Computed properties of AlIn2Ga5As8 (Cm)

This crystal was built from In3Ga5As8 (Cm; itself made from GaAs by substitution) by replacing 33.3% of the In by Al in an ordered pattern.

The geometry is from r2SCAN (VASP, 450 eV cutoff) under symmetry constraints. Single-point runs followed with the hybrid HSE03 (VASP).

Computing times, on virtual CPUs of a shared server
Method | k-points | One run
r2SCAN (VASP) | 6×6×2 | not given
r2SCAN (GPAW) | 6×6×2 | 19 min on 8 CPUs
HSE03 (VASP) | 3×3×1 | not given
One run is the wall time to compute the 16-atom cell from scratch, at fixed geometry with those k-points, plus any analysis of its bands, orbitals and charges, which differs between methods.

Band gap (eV): r2SCAN gives 0.72, HSE03 gives 0.96
Formation energy (eV/atom): r2SCAN gives −0.444
Volume per atom (Å³): r2SCAN gives 24.12
Harmonic-mean electron mass (m_e): r2SCAN gives 0.051

In r2SCAN the gap is direct; the valence edge is mainly As p; the conduction edge is mainly As s and Ga s. PBE in the program VASP disagrees on the band gap, giving 0.02 eV. PBEsol in the program Quantum ESPRESSO disagrees on the band gap, giving 0.19 eV. The tight-binding model GFN1-xTB has no result, as it failed a test of convergence.

At 0 K, the machine-learned potential MACE-MPA-0 finds no imaginary vibration in a supercell of 64 atoms. Its r2SCAN energy of mixing from In3Ga5As8 and Al3Ga5As8 in the Cm structure is +6 meV/atom.

data_AlIn2Ga5As8
_symmetry_space_group_name_H-M 'Cm'
_symmetry_Int_Tables_number 8
_cell_length_a 13.55
_cell_length_b 4.083
_cell_length_c 14.167
_cell_angle_alpha 90
_cell_angle_beta 99.98
_cell_angle_gamma 90
loop_
_atom_site_label
_atom_site_fract_x
_atom_site_fract_y
_atom_site_fract_z
Ga1 0.0016 0 0.0004
Ga2 0.5046 0 0.2549
Ga3 0.9984 0 0.5
Ga4 0.7469 0 0.6189
Ga5 0.2511 0 0.3813
As1 0.6884 0 0.2944
As2 0.1846 0 0.5308
As3 0.678 0 0.7662
As4 0.4459 0 0.906
As5 0.1832 0 0.0298
As6 0.9499 0 0.1602
As7 0.4368 0 0.4076
As8 0.9324 0 0.654
Al1 0.4951 0 0.745
In1 0.2496 0 0.8687
In2 0.7536 0 0.1317